Ag2NiCuAl6 (Amm2)

Ag2NiCuAl6 was derived from Ru2NiCuAl6 (Amm2; itself made from Ru2Al3 by substitution) by replacing Ru by Ag.

The geometry is from r2SCAN (VASP, 500 eV cutoff) under symmetry constraints. Values from the machine-learned potential PET-OMat-S follow a separate relaxation.

Computing times, on virtual CPUs of a shared Intel Xeon server
Method | k-points | One run
r2SCAN (VASP) | 8×8×8 | not given
r2SCAN (GPAW) | 8×8×8 | 7.9 min on 8 CPUs
SCAN+rVV10 (VASP) | 8×8×8 | not given
HSE06 (VASP) | 8×8×8 | not given
PET-OMat-S | n/a | under 1 s on 1 CPU
One run is the wall time to compute the 10-atom cell from scratch, at fixed geometry with those k-points, plus any analysis of its bands, orbitals and charges, which differs between methods. HSE06 (VASP) takes its exact exchange from every second k-point along each axis.

A machine-learned potential finds that this structure, once disturbed, distorts and gains at least 68 meV per atom. The properties listed below are for a state with no moment on Ni. The density of states is a broadened average over interpolated bands, and can be 20% or more from the value at the Fermi level itself.

Method | Formation energy (eV/atom) | Volume per atom (Å³) | Density of states at E_F (states/eV per atom)
r2SCAN | −0.063 | 14.89 | 0.24
PET-OMat-S | −0.081 | 15.36 | n/a

It has no band gap in r2SCAN. It has none in HSE06 either. With 11×11×11 k-points in place of 8×8×8, r2SCAN gives a density of states at E_F of 0.28 states/eV per atom.

At 0 K, PET-OMat-S finds it unstable, with imaginary vibration at the zone centre (down to 86i cm⁻¹).

The crystal is orthorhombic (Amm2). Its primitive cell in fractional coordinates:
a, b, c = 4.68, 7.166, 7.166 Å; α, β, γ = 38.29°, 90°, 90°
Al 0 0.0015 0.0015
Al 0 0.2019 0.2019
Al 0 0.806 0.806
Al 0.5 0.4972 0.4972
Al 0.5 0.6942 0.6942
Al 0.5 0.3015 0.3015
Ni 0 0.388 0.388
Cu 0.5 0.1088 0.1088
Ag 0 0.5996 0.5996
Ag 0.5 0.9012 0.9012